Relaxed structures from a DFT study of Fe on Si's site in Si (Fd-3m)

They can include metastable forms, forms that only their symmetry keeps from distorting, and reference structures, such as a clean host or a free molecule. Many lattices were held, and may come from another functional.

A supercell with the defect (1 Fe and 63 Si atoms, charge -1, net moment 1 μB), relaxed in r2SCAN:
64
Lattice="0 0 10.8796 0 -10.8796 0 10.8796 0 0" pbc="T T T"
Fe 0.68 -10.199 0.68
Si 6.12 -10.199 0.68
Si 3.385 -7.495 0.671
Si 8.855 -7.494 0.689
Si 0.68 -4.759 0.68
Si 6.12 -4.759 0.68
Si 3.385 -2.024 0.689
Si 8.855 -2.024 0.672
Si 10.251 -8.89 1.989
Si 4.753 -8.841 2.039
Si 2.039 -6.127 2.039
Si 7.483 -6.123 2.036
Si 4.757 -3.396 2.036
Si 10.201 -3.392 2.039
Si 7.487 -0.678 2.039
Si 1.989 -0.629 1.989
Si 3.385 -10.208 3.385
Si 8.855 -10.19 3.385
Si 0.671 -7.494 3.385
Si 6.121 -7.483 3.397
Si 3.396 -4.759 3.396
Si 8.844 -4.76 3.397
Si 0.689 -2.024 3.385
Si 6.119 -2.036 3.397
Si 2.039 -8.841 4.753
Si 7.483 -8.844 4.757
Si 4.758 -6.121 4.758
Si 10.204 -6.123 4.757
Si 2.036 -3.396 4.757
Si 7.482 -3.398 4.758
Si 4.757 -0.675 4.757
Si 10.201 -0.678 4.753
Si 0.68 -10.199 6.12
Si 6.12 -10.199 6.12
Si 3.396 -7.483 6.121
Si 8.844 -7.483 6.119
Si 0.68 -4.759 6.12
Si 6.12 -4.759 6.12
Si 3.397 -2.036 6.119
Si 8.844 -2.036 6.121
Si 4.757 -8.844 7.483
Si 10.201 -8.841 7.487
Si 2.036 -6.123 7.483
Si 7.482 -6.121 7.482
Si 4.758 -3.398 7.482
Si 10.204 -3.396 7.483
Si 2.039 -0.678 7.487
Si 7.483 -0.675 7.483
Si 6.119 -7.483 8.844
Si 3.397 -4.76 8.844
Si 8.844 -4.758 8.844
Si 6.121 -2.036 8.844
Si 3.385 -10.19 8.855
Si 8.855 -10.208 8.855
Si 0.689 -7.494 8.855
Si 0.672 -2.024 8.855
Si 7.487 -8.841 10.202
Si 4.757 -6.123 10.204
Si 10.201 -6.126 10.201
Si 2.039 -3.392 10.202
Si 7.483 -3.396 10.204
Si 4.753 -0.678 10.201
Si 1.989 -8.89 10.251
Si 10.251 -0.629 10.251

A supercell with the defect (1 Fe and 215 Si atoms, charge -1, net moment 1 μB), relaxed in r2SCAN:
216
Lattice="0 0 16.3194 0 -16.3194 0 16.3194 0 0" pbc="T T T"
Fe 0.635 -15.594 0.726
Si 6.114 -15.643 0.676
Si 11.57 -15.638 0.681
Si 3.361 -12.964 0.674
Si 8.84 -12.922 0.68
Si 14.272 -12.912 0.711
Si 0.679 -10.21 0.681
Si 6.109 -10.212 0.679
Si 11.55 -10.19 0.685
Si 3.399 -7.483 0.679
Si 8.837 -7.477 0.68
Si 14.282 -7.48 0.68
Si 0.683 -4.754 0.677
Si 6.122 -4.763 0.678
Si 11.572 -4.749 0.679
Si 3.402 -2.042 0.675
Si 8.842 -2.039 0.679
Si 14.324 -2.001 0.674
Si 1.989 -0.629 1.909
Si 4.751 -14.282 2.037
Si 10.203 -14.279 2.04
Si 15.639 -14.279 2.04
Si 2.028 -11.579 2.042
Si 7.477 -11.562 2.04
Si 12.906 -11.546 2.041
Si 4.755 -8.845 2.04
Si 10.192 -8.832 2.041
Si 15.639 -8.843 2.04
Si 2.039 -6.118 2.037
Si 7.479 -6.119 2.038
Si 12.922 -6.117 2.04
Si 4.762 -3.402 2.03
Si 10.205 -3.395 2.041
Si 15.642 -3.391 2.038
Si 7.478 -0.679 2.037
Si 12.938 -0.668 2.042
Si 3.361 -15.646 3.356
Si 8.84 -15.64 3.398
Si 14.272 -15.609 3.408
Si 0.649 -12.912 3.407
Si 6.115 -12.925 3.395
Si 11.558 -12.916 3.404
Si 3.391 -10.21 3.393
Si 8.836 -10.198 3.399
Si 14.276 -10.198 3.404
Si 0.68 -7.481 3.398
Si 6.116 -7.48 3.397
Si 11.558 -7.476 3.399
Si 3.398 -4.753 3.394
Si 8.84 -4.757 3.397
Si 14.284 -4.755 3.395
Si 0.686 -2.001 3.356
Si 6.113 -2.038 3.394
Si 11.569 -2.031 3.393
Si 2.028 -14.277 4.741
Si 2.032 -3.378 4.737
Si 4.738 -0.672 4.737
Si 15.637 -0.669 4.741
Si 7.477 -14.279 4.757
Si 12.906 -14.278 4.774
Si 4.755 -11.563 4.756
Si 10.195 -11.558 4.761
Si 15.639 -11.546 4.773
Si 2.037 -8.843 4.758
Si 7.475 -8.839 4.759
Si 12.918 -8.835 4.761
Si 4.755 -6.117 4.756
Si 10.199 -6.115 4.76
Si 15.639 -6.117 4.757
Si 7.476 -3.396 4.756
Si 12.923 -3.395 4.757
Si 10.203 -0.677 4.759
Si 0.679 -15.638 6.109
Si 6.109 -15.641 6.107
Si 11.55 -15.634 6.129
Si 3.391 -12.927 6.11
Si 8.836 -12.92 6.121
Si 14.276 -12.916 6.121
Si 0.675 -10.19 6.129
Si 6.115 -10.202 6.117
Si 11.559 -10.199 6.12
Si 3.398 -7.481 6.115
Si 8.839 -7.479 6.118
Si 14.28 -7.476 6.121
Si 6.119 -4.759 6.115
Si 11.562 -4.755 6.118
Si 0.681 -4.749 6.108
Si 3.396 -2.036 6.109
Si 8.841 -2.038 6.115
Si 14.286 -2.031 6.11
Si 4.755 -14.279 7.475
Si 10.192 -14.279 7.487
Si 15.639 -14.279 7.476
Si 2.037 -11.561 7.476
Si 7.475 -11.56 7.481
Si 12.918 -11.558 7.484
Si 4.756 -8.84 7.479
Si 10.199 -8.839 7.481
Si 15.639 -8.832 7.487
Si 2.038 -6.116 7.473
Si 7.478 -6.118 7.478
Si 12.92 -6.115 7.481
Si 4.757 -3.397 7.472
Si 10.2 -3.396 7.479
Si 15.639 -3.395 7.475
Si 2.037 -0.677 7.474
Si 7.476 -0.678 7.473
Si 12.921 -0.677 7.476
Si 3.399 -15.641 8.837
Si 8.837 -15.639 8.842
Si 14.282 -15.64 8.839
Si 0.68 -12.922 8.839
Si 6.116 -12.923 8.84
Si 11.558 -12.92 8.843
Si 3.398 -10.204 8.839
Si 8.839 -10.201 8.84
Si 14.28 -10.198 8.843
Si 0.68 -7.477 8.842
Si 6.119 -7.482 8.838
Si 11.561 -7.479 8.84
Si 3.4 -4.761 8.834
Si 8.841 -4.759 8.838
Si 14.283 -4.756 8.84
Si 0.681 -2.039 8.837
Si 6.12 -2.041 8.834
Si 11.564 -2.038 8.839
Si 2.039 -14.282 10.201
Si 7.479 -14.281 10.201
Si 12.922 -14.279 10.202
Si 4.755 -11.563 10.203
Si 10.199 -11.56 10.204
Si 15.639 -11.562 10.202
Si 2.038 -8.846 10.203
Si 7.478 -8.841 10.201
Si 12.92 -8.839 10.204
Si 4.759 -6.121 10.198
Si 10.201 -6.118 10.201
Si 15.641 -6.119 10.201
Si 2.041 -3.402 10.196
Si 7.481 -3.399 10.198
Si 12.923 -3.395 10.203
Si 4.762 -0.681 10.196
Si 10.206 -0.678 10.203
Si 15.642 -0.679 10.201
Si 0.683 -15.643 11.565
Si 6.122 -15.642 11.557
Si 11.572 -15.64 11.57
Si 3.398 -12.926 11.566
Si 8.84 -12.923 11.563
Si 14.284 -12.924 11.564
Si 0.681 -10.212 11.57
Si 6.119 -10.204 11.56
Si 11.562 -10.202 11.564
Si 3.4 -7.485 11.559
Si 8.841 -7.481 11.56
Si 14.283 -7.48 11.563
Si 0.682 -4.762 11.557
Si 6.122 -4.762 11.558
Si 11.564 -4.759 11.561
Si 3.403 -2.043 11.553
Si 8.845 -2.04 11.559
Si 14.286 -2.038 11.566
Si 4.762 -14.289 12.918
Si 10.205 -14.279 12.924
Si 15.642 -14.282 12.928
Si 2.032 -11.582 12.941
Si 7.476 -11.563 12.924
Si 12.923 -11.563 12.924
Si 4.757 -8.847 12.922
Si 10.2 -8.84 12.923
Si 15.639 -8.845 12.924
Si 2.041 -6.124 12.917
Si 7.481 -6.121 12.92
Si 12.923 -6.116 12.924
Si 4.762 -3.402 12.918
Si 10.207 -3.397 12.922
Si 15.649 -3.402 12.918
Si 2.048 -0.688 12.917
Si 7.484 -0.681 12.918
Si 12.942 -0.672 12.941
Si 3.402 -15.645 14.277
Si 8.842 -15.641 14.28
Si 14.324 -15.646 14.318
Si 0.686 -12.964 14.318
Si 6.113 -12.926 14.281
Si 11.569 -12.926 14.288
Si 3.396 -10.21 14.283
Si 8.841 -10.204 14.281
Si 14.286 -10.209 14.288
Si 0.681 -7.482 14.28
Si 6.12 -7.485 14.279
Si 11.564 -7.48 14.282
Si 3.403 -4.766 14.276
Si 8.845 -4.761 14.279
Si 14.286 -4.753 14.282
Si 0.685 -2.042 14.278
Si 6.126 -2.043 14.277
Si 11.57 -2.036 14.283
Si 7.478 -14.282 15.641
Si 4.738 -11.582 15.647
Si 10.203 -11.561 15.642
Si 2.037 -8.846 15.642
Si 7.476 -8.846 15.641
Si 12.921 -8.843 15.642
Si 4.762 -6.124 15.638
Si 10.206 -6.116 15.641
Si 15.642 -6.118 15.641
Si 2.048 -3.402 15.631
Si 7.484 -3.402 15.638
Si 12.942 -3.378 15.648
Si 4.762 -0.689 15.631
Si 10.206 -0.677 15.642
Si 1.989 -14.411 15.691
Si 12.938 -14.277 15.651
Si 15.637 -11.579 15.651
Si 15.771 -0.629 15.691

A supercell with the defect (1 Fe and 63 Si atoms, charge -1, net moment 1 μB), relaxed in HSE06 with r2SCAN's correction to the forces for the k-mesh:
64
Lattice="0 0 10.8634 0 -10.8634 0 10.8634 0 0" pbc="T T T"
Fe 0.709 -10.215 0.648
Si 6.111 -10.183 0.68
Si 3.39 -7.47 0.671
Si 8.841 -7.483 0.696
Si 0.678 -4.753 0.68
Si 6.114 -4.756 0.678
Si 3.39 -2.032 0.689
Si 8.827 -2.032 0.672
Si 10.225 -8.867 1.997
Si 4.744 -8.825 2.038
Si 2.031 -6.115 2.04
Si 7.47 -6.112 2.034
Si 4.755 -3.397 2.034
Si 10.183 -3.386 2.038
Si 2.029 -0.67 2.04
Si 7.474 -0.673 2.041
Si 3.39 -10.192 3.394
Si 8.841 -10.167 3.38
Si 0.662 -7.483 3.38
Si 6.112 -7.472 3.392
Si 3.392 -4.753 3.391
Si 8.83 -4.754 3.392
Si 0.686 -2.032 3.394
Si 6.111 -2.034 3.391
Si 2.031 -8.823 4.748
Si 10.181 -0.673 4.748
Si 7.47 -8.83 4.752
Si 4.749 -6.11 4.753
Si 10.188 -6.112 4.752
Si 2.032 -3.394 4.757
Si 7.468 -3.391 4.753
Si 4.752 -0.674 4.757
Si 0.678 -10.183 6.11
Si 6.114 -10.186 6.107
Si 3.392 -7.472 6.111
Si 8.83 -7.472 6.109
Si 0.68 -4.756 6.107
Si 6.11 -4.752 6.111
Si 3.391 -2.033 6.112
Si 8.83 -2.034 6.111
Si 4.755 -8.829 7.466
Si 10.183 -8.825 7.478
Si 2.032 -6.106 7.469
Si 7.468 -6.11 7.472
Si 4.748 -3.39 7.473
Si 10.187 -3.397 7.466
Si 2.032 -0.674 7.478
Si 7.464 -0.674 7.469
Si 3.39 -10.174 8.831
Si 8.827 -10.192 8.831
Si 0.686 -7.469 8.831
Si 6.11 -7.472 8.83
Si 3.39 -4.752 8.831
Si 8.83 -4.752 8.83
Si 0.669 -2.033 8.831
Si 6.11 -2.032 8.831
Si 2.028 -8.824 10.193
Si 7.474 -8.823 10.191
Si 4.752 -6.107 10.189
Si 10.181 -6.115 10.191
Si 2.032 -3.386 10.19
Si 7.464 -3.394 10.189
Si 4.744 -0.674 10.19
Si 10.181 -0.671 10.192

A supercell with the defect (1 Fe and 63 Si atoms, charge -1, net moment 1 μB), relaxed in PBEsol with r2SCAN's correction to the forces for the k-mesh:
64
Lattice="0 0 10.8716 0 -10.8716 0 10.8716 0 0" pbc="T T T"
Fe 0.676 -10.189 0.683
Si 6.115 -10.194 0.677
Si 3.381 -7.493 0.668
Si 8.857 -7.499 0.678
Si 0.681 -4.757 0.678
Si 6.117 -4.758 0.682
Si 3.372 -2.013 0.693
Si 8.853 -2.022 0.668
Si 10.266 -8.907 1.964
Si 4.748 -8.835 2.037
Si 2.04 -6.12 2.035
Si 7.483 -6.124 2.033
Si 4.749 -3.39 2.034
Si 10.194 -3.389 2.037
Si 7.479 -0.681 2.035
Si 1.959 -0.6 1.972
Si 3.381 -10.204 3.378
Si 8.858 -10.193 3.373
Si 0.681 -7.499 3.373
Si 6.119 -7.481 3.391
Si 3.396 -4.756 3.394
Si 8.84 -4.761 3.391
Si 0.691 -2.022 3.378
Si 6.115 -2.037 3.394
Si 7.483 -8.839 4.747
Si 10.198 -6.124 4.747
Si 2.04 -8.836 4.751
Si 4.756 -6.118 4.754
Si 2.034 -3.393 4.755
Si 7.477 -3.397 4.754
Si 4.752 -0.676 4.755
Si 10.195 -0.681 4.751
Si 0.681 -10.194 6.115
Si 6.117 -10.19 6.113
Si 3.396 -7.478 6.116
Si 8.84 -7.481 6.111
Si 0.677 -4.758 6.113
Si 6.116 -4.757 6.114
Si 3.393 -2.034 6.117
Si 8.837 -2.037 6.116
Si 4.748 -8.837 7.482
Si 10.194 -8.835 7.483
Si 2.034 -6.117 7.479
Si 7.477 -6.118 7.474
Si 4.754 -3.395 7.477
Si 10.196 -3.39 7.482
Si 2.034 -0.675 7.488
Si 7.476 -0.675 7.479
Si 8.852 -10.204 8.849
Si 0.691 -7.493 8.849
Si 6.115 -7.478 8.834
Si 3.393 -4.754 8.838
Si 8.837 -4.756 8.835
Si 6.113 -2.034 8.838
Si 3.372 -10.178 8.859
Si 0.666 -2.013 8.859
Si 7.479 -8.836 10.191
Si 4.752 -6.117 10.196
Si 10.195 -6.12 10.191
Si 2.034 -3.383 10.196
Si 7.476 -3.392 10.196
Si 4.742 -0.675 10.196
Si 1.959 -8.899 10.272
Si 10.258 -0.6 10.272
